Crystal record: SnPtS2Te2 (P2/m)

The starting structure is that of PtS2 (P-3m1), with half of the Pt replaced by Sn and half of the S replaced by Te in one ordered arrangement.

How was it computed?
Quantum ESPRESSO relaxed the cell in rev-vdW-DF2, with GBRV 1.5 ultrasoft PBE pseudopotentials, cutoffs of 60 Ry for the orbitals and 480 Ry for the density, and Gaussian smearing of 0.1 eV. That geometry also served for r2SCAN+rVV10 (VASP).

Computing times, on virtual CPUs of a shared AMD EPYC server
Method | k-points | One run
rev-vdW-DF2 (Quantum ESPRESSO) | 7×10×6 | 2.5 min on 16 CPUs
r2SCAN+rVV10 (VASP) | 7×10×6 | not given
One run is the wall time to compute the 6-atom cell from scratch, at fixed geometry with those k-points, plus any analysis of its bands, orbitals and charges, which differs between methods.

The formation energy's elemental references include the S8 molecule. The density of states is a broadened average over interpolated bands, and can be 20% or more from the value at the Fermi level itself.

Where are the atoms?
The crystal is monoclinic, P2/m (No. 10), with a = 5.703 Å, b = 3.946 Å, c = 6.682 Å, β = 95.4°. Its sites are S 2m (0.225, 0, 0.712); Sn 1f (0, 1/2, 1/2); Te 2n (0.286, 1/2, 0.164); Pt 1a (0, 0, 0).

What does the calculation predict?
Formation energy (eV/atom): rev-vdW-DF2 gives −0.358
Density of states within 0.4 eV of E_F (states/eV per atom): rev-vdW-DF2 gives 0.30, r2SCAN+rVV10 gives 0.24

What is known of its stability?
At 0 K, rev-vdW-DF2 in the program VASP finds no imaginary vibration at the zone centre.